Relaxed structures: Mo3Pd2N

Films of Mo3Pd2N with (001) faces were cut to different thicknesses. Each has the bulk's composition, and bare surfaces. The in-plane lattice was held at the bulk's, and all atoms relaxed.

Mo3Pd2N (P4132), relaxed in r2SCAN:
{"group": "P4_132", "cell": {"a": 6.824}, "sites": [["Mo", "12d", 0.0479, 0.875, 0.7021], ["N", "4a", 0.125, 0.625, 0.875], ["Pd", "8c", 0.0602, 0.0602, 0.0602]]}

Mo3Pd2N (P4132), relaxed in PBEsol:
{"group": "P4_132", "cell": {"a": 6.783}, "sites": [["Mo", "12d", 0.0475, 0.875, 0.7025], ["N", "4a", 0.125, 0.625, 0.875], ["Pd", "8c", 0.0604, 0.0604, 0.0604]]}

The (001) surface of Mo3Pd2N (P4132), 5.1 Å film, relaxed in r2SCAN:
18
Lattice="6.8238 0 0 0 6.8238 0 0 0 17.4413" pbc="T T F"
Pd 4.598 5.636 6.623
Mo 0.143 4.159 6.771
N 5.991 2.53 7.03
Mo 2.193 6.599 7.146
Pd 2.768 3.796 7.231
Mo 4.416 1.436 7.77
Mo 0.848 1.989 8.194
Pd 6.479 6.441 8.191
N 2.58 0.874 8.721
Mo 5.461 3.755 8.721
Mo 3.695 5.966 9.247
Pd 1.323 4.773 9.25
Mo 3.142 2.71 9.672
Pd 5.502 1.062 10.21
Mo 1.481 0.487 10.295
N 4.236 4.285 10.411
Mo 5.865 5.261 10.671
Pd 0.518 2.892 10.818

The (001) surface of Mo3Pd2N (P4132), 5.1 Å film, relaxed in PBEsol:
18
Lattice="6.7826 0 0 0 6.7826 0 0 0 17.4413" pbc="T T F"
Pd 4.565 5.604 6.641
Mo 0.166 4.175 6.787
N 5.965 2.533 7.043
Mo 2.155 6.518 7.161
Pd 2.776 3.757 7.268
Mo 4.387 1.429 7.755
Mo 0.839 1.981 8.199
Pd 6.429 6.398 8.204
N 2.562 0.867 8.721
Mo 5.412 3.716 8.721
Pd 1.311 4.733 9.238
Mo 3.677 5.926 9.243
Mo 3.125 2.691 9.686
Pd 5.453 1.081 10.173
Mo 1.431 0.46 10.28
N 4.229 4.27 10.398
Mo 5.871 5.253 10.654
Pd 0.517 2.869 10.8

The (001) surface of Mo3Pd2N (P4132), 6.8 Å film, relaxed in r2SCAN:
24
Lattice="6.8238 0 0 0 6.8238 0 0 0 19.137" pbc="T T F"
Pd 4.587 5.623 6.498
Mo 0.091 4.089 6.738
N 5.908 2.47 6.98
Pd 2.836 3.767 7.278
Mo 2.184 6.593 7.251
Mo 4.28 1.364 7.618
Mo 0.756 2.046 8.165
Pd 6.405 6.38 8.198
Mo 5.461 3.674 8.688
N 2.543 0.999 8.781
Pd 1.296 4.677 9.144
Mo 3.69 6.084 9.231
Mo 3.134 2.672 9.906
Pd 5.528 1.265 9.993
Mo 1.363 0.262 10.449
N 4.281 4.411 10.356
Pd 0.419 2.968 10.939
Mo 6.067 5.458 10.972
Mo 2.544 4.775 11.519
Pd 3.988 0.356 11.859
Mo 4.64 3.181 11.886
N 0.916 5.882 12.157
Mo 6.733 0.677 12.399
Pd 2.237 2.212 12.639

The (001) surface of Mo3Pd2N (P4132), 6.8 Å film, relaxed in PBEsol:
24
Lattice="6.7826 0 0 0 6.7826 0 0 0 19.137" pbc="T T F"
Pd 4.551 5.603 6.557
Mo 0.086 4.117 6.757
N 5.911 2.469 7.017
Pd 2.841 3.738 7.328
Mo 2.147 6.504 7.257
Mo 4.292 1.372 7.618
Mo 0.777 2.025 8.178
Pd 6.374 6.351 8.216
N 2.551 0.963 8.75
Mo 5.407 3.671 8.709
Pd 1.284 4.655 9.154
Mo 3.685 6.011 9.25
Mo 3.098 2.619 9.887
Pd 5.498 1.263 9.983
Mo 1.376 0.28 10.428
N 4.231 4.355 10.387
Pd 0.408 2.96 10.921
Mo 6.005 5.416 10.959
Mo 2.491 4.763 11.519
Pd 3.942 0.347 11.809
Mo 4.636 3.112 11.881
N 0.872 5.861 12.12
Mo 6.696 0.726 12.38
Pd 2.232 2.212 12.58

The (001) surface of Mo3Pd2N (P4132), 8.5 Å film, relaxed in r2SCAN:
30
Lattice="6.8238 0 0 0 6.8238 0 0 0 20.8327" pbc="T T F"
Pd 4.558 5.624 6.485
Mo 0.045 4.106 6.759
N 5.914 2.465 7.048
Mo 2.188 6.52 7.2
Pd 2.837 3.717 7.277
Mo 4.308 1.365 7.657
Mo 0.812 2.007 8.134
Pd 6.418 6.376 8.149
N 2.521 0.874 8.748
Mo 5.444 3.676 8.77
Pd 1.331 4.73 9.141
Mo 3.721 5.989 9.201
Mo 3.138 2.533 9.848
Pd 5.589 1.196 10.028
Mo 1.366 0.34 10.416
N 4.227 4.303 10.416
Pd 0.509 2.941 10.804
Mo 5.997 5.392 10.985
Mo 2.54 4.808 11.632
Pd 3.799 0.375 11.692
Mo 4.854 3.086 12.062
N 0.832 6.009 12.085
Mo 6.523 0.893 12.699
Pd 2.154 2.112 12.684
Mo 0.341 4.222 13.175
Pd 4.813 5.693 13.556
Mo 2.009 6.342 13.633
N 6.065 2.616 13.785
Mo 4.424 1.661 14.074
Pd 2.906 3.972 14.348

The (001) surface of Mo3Pd2N (P4132), 8.5 Å film, relaxed in PBEsol:
30
Lattice="6.7826 0 0 0 6.7826 0 0 0 20.8327" pbc="T T F"
Pd 4.528 5.593 6.552
Mo 0.058 4.118 6.771
N 5.9 2.466 7.072
Mo 2.15 6.44 7.22
Pd 2.831 3.691 7.316
Mo 4.301 1.372 7.659
Mo 0.816 1.993 8.163
Pd 6.381 6.345 8.18
N 2.519 0.868 8.74
Mo 5.402 3.66 8.773
Pd 1.318 4.695 9.153
Mo 3.702 5.948 9.218
Mo 3.104 2.521 9.84
Pd 5.55 1.203 10.023
Mo 1.367 0.328 10.416
N 4.205 4.274 10.416
Pd 0.492 2.929 10.81
Mo 5.957 5.374 10.993
Mo 2.53 4.776 11.615
Pd 3.784 0.377 11.68
Mo 4.819 3.076 12.06
N 0.828 5.96 12.093
Mo 6.486 0.88 12.67
Pd 2.134 2.097 12.652
Mo 0.323 4.177 13.174
Pd 4.787 5.647 13.517
Mo 2.038 6.329 13.613
N 6.012 2.579 13.761
Mo 4.361 1.638 14.062
Pd 2.885 3.951 14.281

The (001) surface of Mo3Pd2N (P4132), 10.2 Å film, relaxed in r2SCAN:
36
Lattice="6.8238 0 0 0 6.8238 0 0 0 22.5284" pbc="T T F"
Pd 4.576 5.624 6.487
Mo 0.087 4.102 6.741
N 5.947 2.456 7.008
Mo 2.198 6.581 7.218
Pd 2.85 3.735 7.266
Mo 4.3 1.375 7.632
Mo 0.811 2.022 8.149
Pd 6.433 6.377 8.151
Mo 5.488 3.675 8.716
N 2.546 0.916 8.795
Pd 1.362 4.736 9.138
Mo 3.743 6.033 9.194
Mo 3.144 2.61 9.879
Pd 5.581 1.233 9.97
N 4.292 4.317 10.384
Mo 1.376 0.296 10.49
Pd 0.454 2.979 10.817
Mo 6.052 5.457 10.944
Mo 2.641 4.779 11.584
Pd 3.866 0.433 11.711
Mo 4.788 3.115 12.038
N 0.881 5.919 12.144
Mo 6.555 0.802 12.649
Pd 2.169 2.179 12.558
Mo 0.331 4.203 13.334
Pd 4.774 5.5 13.391
N 5.958 2.495 13.734
Mo 2.076 6.561 13.812
Mo 4.223 1.39 14.379
Pd 3.021 3.859 14.377
Mo 0.888 2.037 14.896
Mo 5.61 3.655 15.311
Pd 6.262 6.501 15.262
N 2.535 0.956 15.521
Mo 3.499 6.133 15.788
Pd 1.164 4.612 16.042

The (001) surface of Mo3Pd2N (P4132), 10.2 Å film, relaxed in PBEsol:
36
Lattice="6.7826 0 0 0 6.7826 0 0 0 22.5284" pbc="T T F"
Pd 4.546 5.594 6.553
Mo 0.093 4.112 6.767
N 5.927 2.459 7.044
Mo 2.171 6.495 7.235
Pd 2.844 3.708 7.309
Mo 4.298 1.379 7.645
Mo 0.816 2.003 8.177
Pd 6.402 6.349 8.18
Mo 5.437 3.664 8.743
N 2.541 0.895 8.78
Pd 1.347 4.703 9.155
Mo 3.725 5.973 9.229
Mo 3.108 2.576 9.866
Pd 5.545 1.226 9.984
N 4.25 4.271 10.411
Mo 1.386 0.306 10.475
Pd 0.445 2.963 10.822
Mo 5.992 5.413 10.935
Mo 2.601 4.761 11.593
Pd 3.836 0.429 11.706
Mo 4.777 3.085 12.053
N 0.858 5.902 12.117
Pd 2.154 2.166 12.544
Mo 6.499 0.815 12.662
Mo 0.333 4.201 13.299
Pd 4.738 5.471 13.373
N 5.932 2.496 13.748
Mo 2.046 6.51 13.785
Pd 3.01 3.825 14.349
Mo 4.207 1.389 14.351
Mo 0.907 2.012 14.884
Pd 6.235 6.466 15.22
Mo 5.562 3.678 15.293
N 2.536 0.932 15.484
Mo 3.484 6.062 15.761
Pd 1.155 4.58 15.975
